Relaxed structures: LaScAl2

One point defect at a time was put into LaScAl2: Sc-on-Al antisite; Sc vacancy; La vacancy. The perfect cell has 32 atoms. Its lattice was held, and the atoms relaxed.

LaScAl2 (Fm-3m), relaxed in PBEsol:
{"group": "Fm-3m", "cell": {"a": 7.115}, "sites": [["Al", "8c", 0.25, 0.25, 0.25], ["La", "4a", 0, 0, 0], ["Sc", "4b", 0, 0, 0.5]]}

LaScAl2 (Fm-3m), relaxed in r2SCAN+SOC:
{"group": "Fm-3m", "cell": {"a": 7.194}, "sites": [["Al", "8c", 0.25, 0.25, 0.25], ["La", "4a", 0, 0, 0], ["Sc", "4b", 0, 0, 0.5]]}

A neutral Sc-on-Al antisite in LaScAl2 (Fm-3m), 32-atom cell, relaxed in r2SCAN:
{"group": "F-43m", "cell": {"a": 14.391}, "sites": [["Al", "4b", 0, 0, 0.5], ["Al", "4c", 0.25, 0.25, 0.25], ["Al", "4d", 0.25, 0.25, 0.75], ["Al", "24f", 0, 0, 0.2441], ["Al", "24g", 0, 0.25, 0.25], ["La", "16e", 0.1229, 0.1229, 0.6229], ["La", "16e", 0.1252, 0.1252, 0.1252], ["Sc", "4a", 0, 0, 0], ["Sc", "16e", 0.1256, 0.1256, 0.3744], ["Sc", "16e", 0.1303, 0.1303, 0.8697]]}

A neutral Sc-on-Al antisite in LaScAl2 (Fm-3m), 32-atom cell, relaxed in PBEsol:
{"group": "F-43m", "cell": {"a": 14.229}, "sites": [["Al", "4b", 0, 0, 0.5], ["Al", "4c", 0.25, 0.25, 0.25], ["Al", "4d", 0.25, 0.25, 0.75], ["Al", "24f", 0, 0, 0.2453], ["Al", "24g", 0.0003, 0.25, 0.25], ["La", "16e", 0.1232, 0.1232, 0.6232], ["La", "16e", 0.1246, 0.1246, 0.1246], ["Sc", "4a", 0, 0, 0], ["Sc", "16e", 0.1258, 0.1258, 0.3742], ["Sc", "16e", 0.1299, 0.1299, 0.8701]]}

A neutral Sc-on-Al antisite in LaScAl2 (Fm-3m), 32-atom cell, relaxed in r2SCAN+SOC:
{"group": "F-43m", "cell": {"a": 14.388}, "sites": [["Al", "4b", 0, 0, 0.5], ["Al", "4c", 0.25, 0.25, 0.25], ["Al", "4d", 0.25, 0.25, 0.75], ["Al", "24f", 0, 0, 0.2442], ["Al", "24g", 0.0001, 0.25, 0.25], ["La", "16e", 0.1229, 0.1229, 0.6229], ["La", "16e", 0.125, 0.125, 0.125], ["Sc", "4a", 0, 0, 0], ["Sc", "16e", 0.1257, 0.1257, 0.3743], ["Sc", "16e", 0.1304, 0.1304, 0.8696]]}

A neutral Sc vacancy in LaScAl2 (Fm-3m), 32-atom cell, relaxed in r2SCAN:
{"group": "Fm-3m", "cell": {"a": 14.391}, "sites": [["Al", "32f", 0.1244, 0.1244, 0.1244], ["Al", "32f", 0.1256, 0.1256, 0.3744], ["La", "8c", 0.25, 0.25, 0.25], ["La", "24e", 0, 0, 0.2545], ["Sc", "4a", 0, 0, 0], ["Sc", "24d", 0, 0.25, 0.25]]}

A neutral Sc vacancy in LaScAl2 (Fm-3m), 32-atom cell, relaxed in PBEsol:
{"group": "Fm-3m", "cell": {"a": 14.229}, "sites": [["Al", "32f", 0.1244, 0.1244, 0.1244], ["Al", "32f", 0.1249, 0.1249, 0.3751], ["La", "8c", 0.25, 0.25, 0.25], ["La", "24e", 0, 0, 0.2536], ["Sc", "4a", 0, 0, 0], ["Sc", "24d", 0, 0.25, 0.25]]}

A neutral Sc vacancy in LaScAl2 (Fm-3m), 32-atom cell, relaxed in r2SCAN+SOC:
{"group": "Fm-3m", "cell": {"a": 14.388}, "sites": [["Al", "32f", 0.1244, 0.1244, 0.1244], ["Al", "32f", 0.1256, 0.1256, 0.3744], ["La", "8c", 0.25, 0.25, 0.25], ["La", "24e", 0, 0, 0.2546], ["Sc", "4a", 0, 0, 0], ["Sc", "24d", 0, 0.25, 0.25]]}

A neutral La vacancy in LaScAl2 (Fm-3m), 32-atom cell, relaxed in r2SCAN:
{"group": "Fm-3m", "cell": {"a": 14.391}, "sites": [["Al", "32f", 0.0996, 0.0996, 0.0996], ["Al", "32f", 0.125, 0.125, 0.375], ["La", "4b", 0, 0, 0.5], ["La", "24d", 0, 0.25, 0.25], ["Sc", "8c", 0.25, 0.25, 0.25], ["Sc", "24e", 0, 0, 0.2542]]}

A neutral La vacancy in LaScAl2 (Fm-3m), 32-atom cell, relaxed in PBEsol:
{"group": "Fm-3m", "cell": {"a": 14.229}, "sites": [["Al", "32f", 0.1023, 0.1023, 0.1023], ["Al", "32f", 0.1248, 0.1248, 0.3752], ["La", "4b", 0, 0, 0.5], ["La", "24d", 0, 0.25, 0.25], ["Sc", "8c", 0.25, 0.25, 0.25], ["Sc", "24e", 0, 0, 0.2545]]}

A neutral La vacancy in LaScAl2 (Fm-3m), 32-atom cell, relaxed in r2SCAN+SOC:
{"group": "Fm-3m", "cell": {"a": 14.388}, "sites": [["Al", "32f", 0.0999, 0.0999, 0.0999], ["Al", "32f", 0.125, 0.125, 0.375], ["La", "4b", 0, 0, 0.5], ["La", "24d", 0, 0.25, 0.25], ["Sc", "8c", 0.25, 0.25, 0.25], ["Sc", "24e", 0, 0, 0.2543]]}
